LiLaSn2O6 (Pmm2)

LiLaSn2O6 was modelled from NaLaSn2O6 (Pmm2; itself made from BaTiO3 by substitution) by replacing Na by Li.

The geometry is from LDA (VASP, 520 eV cutoff) under symmetry constraints. Single-point runs followed with the hybrid HSE06@PBE (GPAW) and LAK (VASP). Values from the machine-learned potential MACE-MPA-0 follow a separate relaxation.

Computing times, on virtual CPUs of a shared server
Method | k-points | One run
LDA (VASP) | 6×3×6 | not given
LAK (VASP) | 6×3×6 | not given
HSE06@PBE (GPAW) | 4×2×4 | 5.7 min on 4 CPUs
MACE-MPA-0 | n/a | under 1 s on 1 CPU
One run is the wall time to compute the 10-atom cell from scratch, at fixed geometry with those k-points, plus any analysis of its bands, orbitals and charges, which differs between methods.

An atom moved by 1.1 Å as the cell relaxed, so its bonds may not be those that it was built with. A machine-learned potential finds that this structure, once disturbed, distorts and gains at least 45 meV per atom.

Property | Method and value
Band gap (eV) | LDA gives 1.73, HSE06@PBE gives 3.47, LAK gives 2.87
Formation energy (eV/atom) | LDA gives −2.475, MACE-MPA-0 gives −2.249
Volume per atom (Å³) | LDA gives 12.95, MACE-MPA-0 gives 13.62
Harmonic-mean electron mass (m_e) | LDA gives 0.241, LAK gives 0.283

In LDA the gap is indirect; the valence edge is mainly O p; the conduction edge is mainly Sn s and O s.

At 0 K, MACE-MPA-0 finds it unstable, with imaginary vibration at the zone centre (down to 30i cm⁻¹).

data_LiLaSn2O6
_symmetry_space_group_name_H-M 'Pmm2'
_symmetry_Int_Tables_number 25
_cell_length_a 4.014
_cell_length_b 8.091
_cell_length_c 3.988
_cell_angle_alpha 90
_cell_angle_beta 90
_cell_angle_gamma 90
loop_
_atom_site_label
_atom_site_fract_x
_atom_site_fract_y
_atom_site_fract_z
O1 0.5 0.2355 0.9777
O2 0 0 0.9654
O3 0 0.2042 0.4612
O4 0 0.5 0.0073
Li1 0.5 0.5 0.0656
Sn1 0 0.2538 0.9568
La1 0.5 0 0.4504

Li has 4 O at 2.02 to 2.17 Å; Sn has 6 O at 2.00 to 2.05 Å.